Relaxed structures: CaSm

In CaSm, every Ca atom was replaced by Sr, Ba or La. Each began in the structure of CaSm, and the atoms and the lattice relaxed within its symmetry.

SrSm (R-3m), held on the lattice of CaSm, spin-polarized, relaxed in PBE (VASP):
{"group": "R-3m", "cell": {"a": 3.826, "c": 19.208}, "sites": [["Sm", "3b", 0, 0, 0.5], ["Sr", "3a", 0, 0, 0]]}
